Relaxed structures: Sn2GeSiO8

One point defect at a time was put into Sn2GeSiO8: Si-on-Ge antisite; O interstitial. The perfect cell has 48 atoms. Its lattice was held, and the atoms relaxed.

A neutral Si-on-Ge antisite in Sn2GeSiO8 (Cmm2), 48-atom cell, relaxed in PBEsol:
{"group": "Fmm2", "cell": {"a": 12.812, "b": 12.843, "c": 12.037}, "sites": [["Ge", "4a", 0, 0, 0.7559], ["Ge", "8b", 0.25, 0.25, 0.2555], ["O", "8c", 0, 0.0903, 0.14], ["O", "8c", 0, 0.0931, 0.6331], ["O", "8c", 0, 0.1008, 0.3612], ["O", "8c", 0, 0.1045, 0.8683], ["O", "8d", 0.1475, 0, 0.2632], ["O", "8d", 0.1546, 0, 0.7636], ["O", "8d", 0.1589, 0, 0.9856], ["O", "8d", 0.1592, 0, 0.4863], ["O", "16e", 0.0906, 0.2488, 0.4852], ["O", "16e", 0.0975, 0.2491, 0.7637], ["O", "16e", 0.2486, 0.1573, 0.1333], ["O", "16e", 0.249, 0.1451, 0.3672], ["Si", "4a", 0, 0, 0.2561], ["Si", "8c", 0, 0.2491, 0.3707], ["Si", "8d", 0.2479, 0, 0.3711], ["Sn", "4a", 0, 0, 0.4933], ["Sn", "4a", 0, 0, 0.9972], ["Sn", "8b", 0.25, 0.25, 0.4947], ["Sn", "8c", 0, 0.2487, 0.1281], ["Sn", "8d", 0.2477, 0, 0.1286]]}

A neutral O interstitial in Sn2GeSiO8 (Cmm2), 48-atom cell, relaxed in PBEsol:
49
Lattice="0 6.4058 6.0185 0 -6.4058 6.0185 6.4216 0 6.0185" pbc="T T T"
O 1.319 0.061 1.583
O 0.01 -1.894 2.837
Sn 3.214 -0.097 4.389
O 1.207 0.039 4.421
O 3.923 1.374 5.601
Sn 3.213 -3.14 6.081
Sn 0.01 0.043 6.09
Sn 6.36 0.041 6.074
O 0.048 -4.327 6.178
O 0.002 -2 6.204
O 3.2 -1.09 6.208
O 2.788 1.222 6.53
Si 0.018 -3.184 7.561
O 1.881 -3.168 7.623
O 4.552 -3.139 7.62
O 5.022 0.046 7.634
O 4.536 3.19 7.597
Si 0.001 3.252 7.571
O 1.85 3.286 7.611
O 1.305 -0.024 7.677
Si 3.172 -0.038 7.674
O 0.004 -1.968 8.846
O 3.197 5.167 8.781
O 3.228 -5.132 8.854
O 3.167 -1.221 8.911
O 3.18 1.278 8.944
O 6.415 1.978 8.866
Ge 3.193 3.2 8.944
Ge 3.222 -3.186 8.973
Ge 6.416 0.042 8.959
O 2.018 -3.214 10.445
O 4.414 -2.902 10.395
O 5.236 0.053 10.442
O 2.017 3.313 10.43
O 4.392 3.262 10.422
Sn 6.416 -3.138 10.495
O 1.187 0.045 10.458
Sn 3.208 0.057 10.538
Sn 6.412 3.237 10.503
Sn 3.217 -3.07 12.079
O 3.196 -1.077 12.222
O 3.219 1.239 12.218
O 6.406 2.076 12.222
O 6.413 4.405 12.215
O 5.073 0.035 13.629
Si 3.206 0.078 13.568
O 6.4 1.998 14.904
Ge 6.413 -0.007 14.991
O 5.252 -0.203 16.394
